Monoclinic TaWRu4Rh2 from first principles

This crystal was derived from TaWRu4Ir2 (C2/m; itself made from TaRu3 by substitution) by replacing Ir by Rh.

Method
The geometry is from r2SCAN (500 eV cutoff) under symmetry constraints. Values from the hybrid HSE06 and PBEsol follow a separate relaxation.

Computing times, on virtual CPUs of a shared AMD EPYC server
Method | k-points | One run
r2SCAN | 8×8×8 | 2.2 min on 1 CPU
PBEsol | 8×8×8 | 92 s on 1 CPU
r2SCAN+SOC | 8×8×8 | 77 s on 4 CPUs
HSE06 | 7×7×7 | 63 s on 6 CPUs
One run is the wall time to compute the 8-atom cell from scratch, at fixed geometry with those k-points, plus any analysis of its bands, orbitals and charges, which differs between methods.

The resistivity is only the part that phonons cause in a perfect, ordered crystal, by the Boltzmann equation with harmonic phonons and no thermal expansion. In tests, half of 74 compounds measured 1.1 to 2 times r2SCAN's value, or 1.2 to 2.1 times PBEsol's, in part from their defects. A quarter measured more, carbides often several times as much, and a few about a third less than was computed. Spin-orbit coupling is left out, and can matter with Ta or W: in tests with Ta, W, Re, Ir and Pt, leaving it out put the resistivity 4 to 36% low. The mean over directions is the inverse of the mean conductivity, and is near a polycrystal's value. HSE06 tends to make a metal's bands too wide and its moments too large, so a GGA is often nearer to measurement.

Structure
The crystal is monoclinic (C2/m). Its primitive cell in extended XYZ format, in Å:
8
Lattice="4.7147 -2.7188 0.0005 4.7147 2.7188 0.0005 -3.1427 0 4.4481" pbc="T T T"
Ru 2.357 -1.359 0
Ru 0 0 0
Ru 3.143 0 2.225
Ru 2.357 1.359 0
Ta -1.571 0 2.224
W 4.715 0 0.001
Rh 0.786 -1.359 2.224
Rh 0.786 1.359 2.224

Properties
Property | r2SCAN | HSE06 | PBEsol
Formation energy (eV/atom) | −0.232 | −0.304 | −0.226
Volume per atom (Å³) | 14.26 | 14.05 | 14.07
Resistivity from phonons at 300 K (mean over directions), in μΩ cm | 14.7 | n/a | 13.0
Bulk modulus (GPa) | n/a | n/a | 319

It has no band gap in r2SCAN, and the states at the Fermi level are mainly Ru d. It has none in HSE06 either.

Stability
At 0 K, r2SCAN finds no imaginary vibration in a supercell of 64 atoms.